Orthorhombic Na2TiSe3 from first principles

Na2TiSe3 was built from Ag2SnSe3 (Imm2) by replacing Sn by Ti, then replacing Ag by Na.

The geometry is from r2SCAN (our DFT code, 500 eV cutoff) under symmetry constraints. Single-point runs followed with the hybrid HSE06 (our DFT code) and the hybrid PBE0+SOC (our DFT code). Values from PBEsol (our DFT code) follow a separate relaxation.

Computing times, on virtual CPUs of a shared AMD EPYC server
Method | k-points | One run
r2SCAN (our DFT code) | 6×6×6 | 78 s on 1 CPU
PBEsol (our DFT code) | 6×6×6 | 44 s on 1 CPU
mTASK (VASP) | 6×6×6 | not given
HSE06 (our DFT code) | 3×3×3 | 49 s on 1 CPU
PBE0+SOC (our DFT code) | 3×3×3 | 3.6 min on 2 CPUs
One run is the wall time to compute the 6-atom cell from scratch, at fixed geometry with those k-points, plus any analysis of its bands, orbitals and charges, which differs between methods.

PBE0 is a global hybrid on PBE. PBE0 typically makes a semiconductor's gap 0.5 eV too wide.

The crystal is orthorhombic (Imm2). Its primitive cell in fractional coordinates:
a, b, c = 4.166, 6.656, 7.622 Å; α, β, γ = 64.11°, 105.86°, 90°
Se 0.5 0.8165 0
Se 0.146 0.0764 0.292
Se 0.854 0.3684 0.708
Na 0.3375 0.6751 0.6749
Na 0.6625 0.35 0.3251
Ti 0 0.024 0

Na has 4 Se at 2.85 to 2.93 Å; Ti has 4 Se at 2.32 to 2.50 Å.

Property | Method and value
Band gap (eV) | r2SCAN gives 1.86, HSE06 gives 2.55, PBEsol gives 1.59, PBE0+SOC gives 3.16
Formation energy (eV/atom) | r2SCAN gives −1.245, PBEsol gives −0.993
Volume per atom (Å³) | r2SCAN gives 30.19, PBEsol gives 29.84
Mean static permittivity | r2SCAN gives 6.8, PBEsol gives 7.5
Harmonic-mean electron mass (m_e) | r2SCAN gives 2.053
Mean electronic permittivity | r2SCAN gives 4.15, PBEsol gives 4.56
Highest TO phonon at Γ (cm⁻¹) | r2SCAN gives 375, PBEsol gives 372

In r2SCAN the gap is indirect; the valence edge is mainly Se p; the conduction edge is mainly Ti d. MS2 in the program VASP has no result, as its relaxation didn't settle in 14 steps.

At 0 K, r2SCAN finds no imaginary vibration at the zone centre, though PBEsol finds almost no stiffness against one strain.